Relaxed structures: HfCo4Al3

One point defect at a time was put into HfCo4Al3: Al vacancy (site 3 of 3); Co-on-Hf antisite. The perfect cell has 32 atoms. Its lattice was held, and the atoms relaxed.

HfCo4Al3 (P4/mmm), spin-polarized, relaxed in PBEsol:
{"group": "P4/mmm", "cell": {"a": 4.104, "c": 5.826}, "sites": [["Al", "1b", 0, 0, 0.5], ["Al", "1c", 0.5, 0.5, 0], ["Al", "1d", 0.5, 0.5, 0.5], ["Co", "4i", 0, 0.5, 0.2626], ["Hf", "1a", 0, 0, 0]]}

A neutral Al vacancy (site 3 of 3) in HfCo4Al3 (P4/mmm), 32-atom cell, spin-polarized, relaxed in PBEsol:
{"group": "I4/mmm", "cell": {"a": 8.208, "c": 11.652}, "sites": [["Al", "2a", 0, 0, 0], ["Al", "4c", 0, 0.5, 0], ["Al", "4d", 0, 0.5, 0.25], ["Al", "4e", 0, 0, 0.2553], ["Al", "8h", 0.2472, 0.2472, 0.5], ["Co", "16n", 0, 0.2486, 0.1182], ["Co", "16n", 0, 0.2504, 0.3816], ["Hf", "8f", 0.25, 0.25, 0.25]]}

A neutral Al vacancy (site 3 of 3) in HfCo4Al3 (P4/mmm), 32-atom cell, spin-polarized, relaxed in r2SCAN (doubtful):
{"group": "I4/mmm", "cell": {"a": 8.268, "c": 11.654}, "sites": [["Al", "2b", 0, 0, 0.5], ["Al", "4c", 0, 0.5, 0], ["Al", "4d", 0, 0.5, 0.25], ["Al", "4e", 0, 0, 0.2449], ["Al", "8h", 0.2477, 0.2477, 0], ["Co", "16n", 0, 0.249, 0.3817], ["Co", "16n", 0, 0.2511, 0.1184], ["Hf", "8f", 0.25, 0.25, 0.25]]}

A neutral Co-on-Hf antisite in HfCo4Al3 (P4/mmm), 32-atom cell, spin-polarized, relaxed in PBEsol:
{"group": "I4/mmm", "cell": {"a": 8.208, "c": 11.652}, "sites": [["Al", "4d", 0, 0.5, 0.25], ["Al", "4e", 0, 0, 0.2453], ["Al", "8f", 0.25, 0.25, 0.25], ["Al", "8h", 0.2445, 0.2445, 0], ["Co", "2a", 0, 0, 0], ["Co", "16n", 0, 0.2444, 0.1267], ["Co", "16n", 0, 0.249, 0.3684], ["Hf", "2b", 0, 0, 0.5], ["Hf", "4c", 0, 0.5, 0]]}

A neutral Co-on-Hf antisite in HfCo4Al3 (P4/mmm), 32-atom cell, spin-polarized, relaxed in r2SCAN (doubtful):
{"group": "I4/mmm", "cell": {"a": 8.268, "c": 11.654}, "sites": [["Al", "4d", 0, 0.5, 0.25], ["Al", "4e", 0, 0, 0.2473], ["Al", "8f", 0.25, 0.25, 0.25], ["Al", "8h", 0.2475, 0.2475, 0], ["Co", "2a", 0, 0, 0], ["Co", "16n", 0, 0.2431, 0.1255], ["Co", "16n", 0, 0.2489, 0.3683], ["Hf", "2b", 0, 0, 0.5], ["Hf", "4c", 0, 0.5, 0]]}
